Relaxed structures: Pb2LaNbO6

A uniaxial stress strained Pb2LaNbO6 along [001]. Positive strain is tensile. Indices refer to the conventional cell of the ordered crystal (Pmm2). The atoms and the rest of the lattice relaxed, so that the only stress is the imposed one.

Pb2LaNbO6 (Pmm2), unstable to distortion according to a learned potential, relaxed in PBEsol (VASP):
{"group": "Pmm2", "cell": {"a": 3.957, "b": 7.949, "c": 5.453}, "sites": [["La", "1c", 0.5, 0, 0.3578], ["Nb", "1d", 0.5, 0.5, 0.4203], ["O", "1a", 0, 0, 0.5561], ["O", "1b", 0, 0.5, 0.5015], ["O", "1c", 0.5, 0, 0.9495], ["O", "1d", 0.5, 0.5, 0.0939], ["O", "2h", 0.5, 0.2723, 0.5512], ["Pb", "2g", 0, 0.2257, 0.8192]]}

Pb2LaNbO6 (Pmm2), -1% uniaxial strain along [001], relaxed in PBEsol (VASP):
{"group": "Pmm2", "cell": {"a": 3.967, "b": 7.964, "c": 5.399}, "sites": [["La", "1c", 0.5, 0, 0.3595], ["Nb", "1d", 0.5, 0.5, 0.4199], ["O", "1a", 0, 0, 0.5566], ["O", "1b", 0, 0.5, 0.5006], ["O", "1c", 0.5, 0, 0.9473], ["O", "1d", 0.5, 0.5, 0.0901], ["O", "2h", 0.5, 0.2729, 0.5517], ["Pb", "2g", 0, 0.2262, 0.8211]]}

Pb2LaNbO6 (Pmm2), -2% uniaxial strain along [001], relaxed in PBEsol (VASP):
{"group": "Pmm2", "cell": {"a": 3.977, "b": 7.981, "c": 5.344}, "sites": [["La", "1c", 0.5, 0, 0.3611], ["Nb", "1d", 0.5, 0.5, 0.4197], ["O", "1a", 0, 0, 0.557], ["O", "1b", 0, 0.5, 0.5001], ["O", "1c", 0.5, 0, 0.945], ["O", "1d", 0.5, 0.5, 0.0864], ["O", "2h", 0.5, 0.2734, 0.5522], ["Pb", "2g", 0, 0.2266, 0.823]]}

Pb2LaNbO6 (Pmm2), -3% uniaxial strain along [001], relaxed in PBEsol (VASP):
{"group": "Pmm2", "cell": {"a": 3.988, "b": 7.998, "c": 5.289}, "sites": [["La", "1c", 0.5, 0, 0.3628], ["Nb", "1d", 0.5, 0.5, 0.4195], ["O", "1a", 0, 0, 0.5573], ["O", "1b", 0, 0.5, 0.4996], ["O", "1c", 0.5, 0, 0.9427], ["O", "1d", 0.5, 0.5, 0.0828], ["O", "2h", 0.5, 0.2739, 0.5526], ["Pb", "2g", 0, 0.227, 0.8249]]}

Pb2LaNbO6 (Pmm2), -3% uniaxial strain along [001], other dimensions held, relaxed in PBEsol (VASP):
{"group": "Pmm2", "cell": {"a": 3.958, "b": 7.949, "c": 5.289}, "sites": [["La", "1c", 0.5, 0, 0.3622], ["Nb", "1d", 0.5, 0.5, 0.4169], ["O", "1a", 0, 0, 0.5596], ["O", "1b", 0, 0.5, 0.4978], ["O", "1c", 0.5, 0, 0.9421], ["O", "1d", 0.5, 0.5, 0.0795], ["O", "2h", 0.5, 0.2737, 0.553], ["Pb", "2g", 0, 0.2275, 0.8277]]}
